Relaxed structures: In3SbBi2

In In3SbBi2, every In atom was replaced by Ga or Au. Each began in the structure of In3SbBi2, and the atoms and the lattice relaxed within its symmetry.

Ga3SbBi2 (P3m1), held on the lattice of In3SbBi2, relaxed in PBEsol (GPAW):
{"group": "P3m1", "cell": {"a": 4.688, "c": 11.494}, "sites": [["Bi", "1a", 0, 0, 0.2477], ["Bi", "1c", "2/3", "1/3", 0.5861], ["Ga", "1a", 0, 0, 0.9944], ["Ga", "1b", "1/3", "2/3", 0.6724], ["Ga", "1c", "2/3", "1/3", 0.3334], ["Sb", "1b", "1/3", "2/3", 0.9159]]}
